HfZrTi2N2 (Amm2)

The starting structure is that of Ti2N (P4_2/mnm), with 1/4 of the Ti replaced by Zr and 1/4 of the Ti replaced by Hf in one ordered arrangement.

How was it computed?
r2SCAN: meta-GGA DFT (our DFT code), gave the structure
PBEsol: plane-wave DFT (our DFT code), relaxed for itself

Computing times, on virtual CPUs of a shared Intel Xeon (Granite Rapids) server
Method | k-points | One run
r2SCAN (our DFT code) | 11×7×7 | 3.2 min on 1 CPU
r2SCAN (VASP) | 11×7×7 | not given
PBEsol (our DFT code) | 11×7×7 | 74 s on 1 CPU
LAK (VASP) | 11×7×7 | not given
One run is the wall time to compute the 6-atom cell from scratch, at fixed geometry with those k-points, plus any analysis of its bands, orbitals and charges, which differs between methods.

The plasma energy is the unscreened one, from the bands' slopes on the Fermi surface, which was sampled on a fine grid of its own, and not on the k-mesh. It is not the plasmon's energy, which is shifted by transitions between bands. Among metals that have been measured, Drude fits to optical data mostly come within 10% of such values for simple and noble metals. They are up to about 40% lower for transition metals and their compounds, and lower still for strongly correlated ones. The mean over directions is a root mean square. Spin-orbit coupling can matter with Hf: in tests on metals with 5d elements, it lowered the plasma energy by 5% typically and 17% at most. The product ρλ of resistivity and mean free path follows from the Fermi surface alone, which was sampled on a fine grid of its own, and not on the k-mesh. It assumes one mean free path λ for all electrons, and gives neither ρ nor λ by itself. The smaller it is, the less resistivity a thin film's or wire's surfaces add. As a guide to real films it is rough: among metals that have been measured, fits to resistivity against thickness match it for some, and are larger for most, at times tenfold. The mean over directions is a harmonic one. Spin-orbit coupling can matter with Hf: in tests on W and Pt, it raised ρλ by 10 to 25%.

Where are the atoms?
The crystal is orthorhombic (Amm2). Its primitive cell in extended XYZ format, in Å:
6
Lattice="3.1547 0 0 0 3.5069 3.7948 0 -3.5069 3.7948" pbc="T T T"
N 1.577 0 3.775
N 0 0 0.029
Ti 0 1.393 3.795
Ti 0 -1.393 3.795
Zr 1.577 0 6.006
Hf 1.577 0 1.574

What is known of its stability?
At 0 K, PBEsol finds no imaginary vibration in a supercell of 72 atoms.

What does the calculation predict?
Method | Formation energy (eV/atom) | Volume per atom (Å³) | Drude plasma energy (mean over directions), in eV | Resistivity times mean free path, ρλ (mean over directions), in 10⁻¹⁶ Ω m²
r2SCAN | −1.399 | 13.99 | 3.69 | 14.8
PBEsol | −1.399 | 13.70 | 3.70 | 14.4

It has no band gap in r2SCAN.